BaPd5Au7 (Imm2)

The starting structure is a calculated one from the Alexandria database (agm006070683).

Method
We optimised the atoms and lattice with plane-wave r2SCAN in our DFT code, keeping the symmetry. We then ran the hybrid HSE06 (our DFT code) on the result. For comparison we relaxed it with PBEsol (our DFT code) and the machine-learned potential PET-OMat-S.

Computing times, on virtual CPUs of a shared AMD EPYC server
Method | k-points | One run
r2SCAN (our DFT code) | 6×6×6 | 1.8 min on 2 CPUs
r2SCAN (VASP) | 6×6×6 | not given
PBEsol (our DFT code) | 6×6×6 | 2.2 min on 1 CPU
r2SCAN+SOC (our DFT code) | 6×6×6 | 4 min on 4 CPUs
HSE06 (our DFT code) | 6×6×6 | 4.6 min on 16 CPUs
PET-OMat-S | n/a | under 1 s on 1 CPU
One run is the wall time to compute the 13-atom cell from scratch, at fixed geometry with those k-points, plus any analysis of its bands, orbitals and charges, which differs between methods.

HSE06 tends to make a metal's bands too wide and its moments too large, so a GGA is often nearer to measurement. The density of states is a broadened average over interpolated bands, and can be 20% or more from the value at the Fermi level itself.

Structure
data_BaPd5Au7
_symmetry_space_group_name_H-M 'Imm2'
_symmetry_Int_Tables_number 44
_cell_length_a 5.508
_cell_length_b 9.345
_cell_length_c 9.339
_cell_angle_alpha 90
_cell_angle_beta 90
_cell_angle_gamma 90
loop_
_atom_site_label
_atom_site_fract_x
_atom_site_fract_y
_atom_site_fract_z
Pd1 0.5 0 0.2338
Pd2 0.2501 0.2496 0.248
Ba1 0 0 0.999
Au1 0 0 0.6513
Au2 0 0 0.34
Au3 0 0.5 0.2737
Au4 0 0.2767 0.4991
Au5 0 0.3485 0.9969

Stability
At 0 K, PBEsol finds no imaginary vibration at the zone centre.

Properties
Formation energy (eV/atom): r2SCAN gives −0.265, PBEsol gives −0.220, PET-OMat-S gives −0.256
Bulk modulus (GPa): PBEsol gives 136, PET-OMat-S gives 105
Density of states within 0.4 eV of E_F (states/eV per atom): r2SCAN gives 0.46, PBEsol gives 0.51, HSE06 gives 0.30
Shear modulus (GPa): PBEsol gives 37, PET-OMat-S gives 30